Computed properties of Au2Ag2Sn (C2/c)

This crystal was built from Au2Ag2In (C2/c) by replacing In by Sn.

Method
We optimised the atoms and lattice with plane-wave r2SCAN in our DFT code, keeping the symmetry. For comparison we relaxed it with PBEsol (our DFT code) and the machine-learned potential PET-OMat-S.

Computing times, on virtual CPUs of a shared AMD EPYC server
Method | k-points | One run
r2SCAN (our DFT code) | 7×7×4 | 1.9 min on 1 CPU
r2SCAN (VASP) | 7×7×4 | not given
PBEsol (our DFT code) | 7×7×4 | 66 s on 1 CPU
r2SCAN+SOC (our DFT code) | 7×7×4 | 88 s on 4 CPUs
TASK (VASP) | 7×7×4 | not given
HSEsol (our DFT code) | 7×7×4 | 1.9 min on 8 CPUs
HSE06 (our DFT code) | 7×7×4 | 1.7 min on 8 CPUs
PET-OMat-S | n/a | under 1 s on 1 CPU
One run is the wall time to compute the 10-atom cell from scratch, at fixed geometry with those k-points, plus any analysis of its bands, orbitals and charges, which differs between methods.

The density of states is a broadened average over interpolated bands, and can be 20% or more from the value at the Fermi level itself.

Structure
The crystal is monoclinic, C2/c (No. 15), with a = 10.004 Å, b = 5.262 Å, c = 7.627 Å, β = 112.3°. Its sites are Ag 8f (0.3952, 0.351, 0.050); Sn 4e (0, 0.353, 1/4); Au 8f (0.3035, 0.172, 0.347).

Stability
At 0 K, PET-OMat-S finds no imaginary vibration in a supercell of 80 atoms.

Properties
Formation energy (eV/atom): r2SCAN gives −0.046, PBEsol gives −0.093, PET-OMat-S gives −0.087
Volume per atom (Å³): r2SCAN gives 18.57, PBEsol gives 17.96, PET-OMat-S gives 19.16
Bulk modulus (GPa): PET-OMat-S gives 84
Density of states at E_F (states/eV per atom): r2SCAN gives 0.27, PBEsol gives 0.28

It has no band gap in r2SCAN. It has none in HSEsol or HSE06 either.